HgCdSn2Se4 (C2/m)

HgCdSn2Se4 was derived from PbCdSn2Te4 (C2/m; itself made from PbSnTe2 by substitution) by replacing Te by Se, then replacing Pb by Hg.

How was it computed?
Our DFT code relaxed the cell in r2SCAN, with our DFT code's soft PAW datasets, plane waves to 500 eV, Gaussian smearing of 0.1 eV. That geometry also served for the hybrid HSE06 (VASP). A copy was also relaxed with PBEsol (our DFT code) and the machine-learned potential PET-OMat-S.

Computing times, on virtual CPUs of a shared Intel Xeon server
Method | k-points | One run
r2SCAN (our DFT code) | 9×9×5 | 2.3 min on 4 CPUs
PBEsol (our DFT code) | 9×9×5 | 2.5 min on 2 CPUs
r2SCAN+rVV10 (our DFT code) | 9×9×5 | 2.4 min on 2 CPUs
HSE06 (VASP) | 4×4×2 | not given
PET-OMat-S | n/a | under 1 s on 1 CPU
One run is the wall time to compute the 8-atom cell from scratch, at fixed geometry with those k-points, plus any analysis of its bands, orbitals and charges, which differs between methods. Semilocal runs correct the energies, forces and stresses of HSE06 (VASP) for a coarse k-mesh, and a single run's time leaves them out.

A machine-learned potential finds that this structure, once disturbed, distorts and gains at least 21 meV per atom. Spin-orbit coupling is left out of the properties listed below, though the crystal holds Hg. The HSE06 k-mesh is coarse, which can put its gap about 0.05 eV off. The density of states is a broadened average over interpolated bands, and can be 20% or more from the value at the Fermi level itself. A review of the runs doubts the highest phonon at Γ and band gap from PBEsol (our DFT code), r2SCAN+rVV10 (our DFT code) and PET-OMat-S, as this method may have relaxed the cell to another structure than the given one. A review of the runs doubts the band gap from HSE06 (VASP), as the result may owe much to the strain of another method's geometry.

Where are the atoms?
The crystal is monoclinic, C2/m (No. 12), with a = 13.951 Å, b = 4.158 Å, c = 7.227 Å, β = 97.2°. Its sites are Cd 2a (0, 0, 0); Sn 4i (0.7432, 0, 0.241); Se 4i (0.3670, 0, 0.105), 4i (0.1007, 0, 0.347); Hg 2d (0, 1/2, 1/2).

What does the calculation predict?
Property | r2SCAN | HSE06 | PBEsol | PET-OMat-S
Band gap (eV) | 0.10 | 0.41 | 0.00 | n/a
Formation energy (eV/atom) | −0.399 | n/a | −0.368 | −0.352
Volume per atom (Å³) | 25.99 | n/a | 24.34 | 26.24
Density of states at E_F (states/eV per atom) | n/a | n/a | 0.29 | n/a
Highest phonon at Γ (cm⁻¹) | 173 | n/a | 147 | 142

What is known of its stability?
At 0 K, r2SCAN finds it unstable, with imaginary vibration at the zone centre (down to 33i cm⁻¹), though PBEsol finds no imaginary vibration at the zone centre.